Relaxed structures: NdOCl

In NdOCl, every Nd atom was replaced by Y, La, Ce or Dy. Each began in the structure of NdOCl, and the atoms and the lattice relaxed within its symmetry.

YOCl (P4/nmm), relaxed in PBE (VASP):
{"group": "P4/nmm", "origin": 2, "cell": {"a": 3.909, "c": 6.755}, "sites": [["Cl", "2c", 0.25, 0.25, 0.3705], ["O", "2a", 0.25, 0.75, 0], ["Y", "2c", 0.25, 0.25, 0.8347]]}

LaOCl (P4/nmm), relaxed in PBE (VASP):
{"group": "P4/nmm", "origin": 2, "cell": {"a": 4.129, "c": 6.986}, "sites": [["Cl", "2c", 0.25, 0.25, 0.3691], ["La", "2c", 0.25, 0.25, 0.8265], ["O", "2a", 0.25, 0.75, 0]]}

CeOCl (Cmme), spin-polarized, relaxed in PBE (VASP):
{"group": "Cmme", "cell": {"a": 5.747, "b": 5.793, "c": 6.944}, "sites": [["Ce", "4g", 0, 0.25, 0.8267], ["Cl", "4g", 0, 0.25, 0.3686], ["O", "4a", 0.25, 0, 0]]}

DyOCl (Cmme), spin-polarized, relaxed in PBE (VASP):
{"group": "Cmme", "cell": {"a": 5.552, "b": 5.559, "c": 6.743}, "sites": [["Cl", "4g", 0, 0.25, 0.3708], ["Dy", "4g", 0, 0.25, 0.8315], ["O", "4a", 0.25, 0, 0]]}

YOCl (Cmme), held on the lattice of NdOCl, relaxed in PBE (VASP):
{"group": "Cmme", "cell": {"a": 5.661, "b": 5.696, "c": 6.931}, "sites": [["Cl", "4g", 0, 0.25, 0.6365], ["O", "4a", 0.25, 0, 0], ["Y", "4g", 0, 0.25, 0.1561]]}
